Zr2NiAs2 (P63/mmc)

The starting structure is Materials Project mp-8786.

VASP relaxed the atoms and the lattice in PBE, with PBE PAW potentials (Ni_pv, As, Zr_sv), a 520 eV cutoff, Gaussian smearing of 0.1 eV and 8×8×2 k-points along the computed cell's own vectors. The spins are collinear and spin–orbit coupling is left out, so no moment has an orbital part. An atom's moment is the part within a sphere round it, so the atoms' moments needn't add up to the cell's.

Computing times, on virtual CPUs of a shared Intel Xeon server
Method | k-points | Work | Runs | Total CPU time
PBE (VASP) | 8×8×2 | 1 cell of 10 atoms, relaxed | 7 | 3.4 h
A total includes any relaxation, mostly from another method's geometry, and further runs for band edges, spin states, other properties or references, whose cells and meshes can differ.

The PBE formation energy is against the pure elements, each relaxed by the same method, and has no fitted corrections. In a test on known compounds, such values lay typically 0.05 eV per atom from measured enthalpies, and over 0.18 in one case of ten. It doesn't show whether the crystal is stable against other compounds.

The crystal is hexagonal (P63/mmc). Its 10-atom cell in fractional coordinates:
a, b, c = 3.942, 3.942, 13.15 Å; α, β, γ = 90°, 90°, 120°
Ni 0 0 0.75
Ni 0 0 0.25
As 0.3333 0.6667 0.25
As 0 0 0
As 0 0 0.5
As 0.6667 0.3333 0.75
Zr 0.6667 0.3333 0.3881
Zr 0.3333 0.6667 0.8881
Zr 0.3333 0.6667 0.6119
Zr 0.6667 0.3333 0.1119

Spin moments in μB, in the same order of atoms:
PBE: 0.00 0.00 0.00 0.00 0.00 0.00 0.00 0.00 0.00 0.00

Property | Method and value
Net spin moment of the 10-atom cell | PBE gives 0.00 μB
Formation energy | PBE gives −1.027 eV/atom
Volume | PBE gives 17.70 Å³ per atom

In PBE the state given has no atom with a moment of 0.1 μB or more, and no gap or one of under 0.1 eV. Its spins started with sizes of 1.5 μB on Ni. The crystal was first relaxed from a start with parallel spins, and two other patterns of signs were then tried at that geometry. Both ended with much the same moments as the first. An order that wasn't tried may lie lower. The relaxation kept the symmetry of the atoms and their starting spins. Any distortions of under 0.02 Å were then averaged out.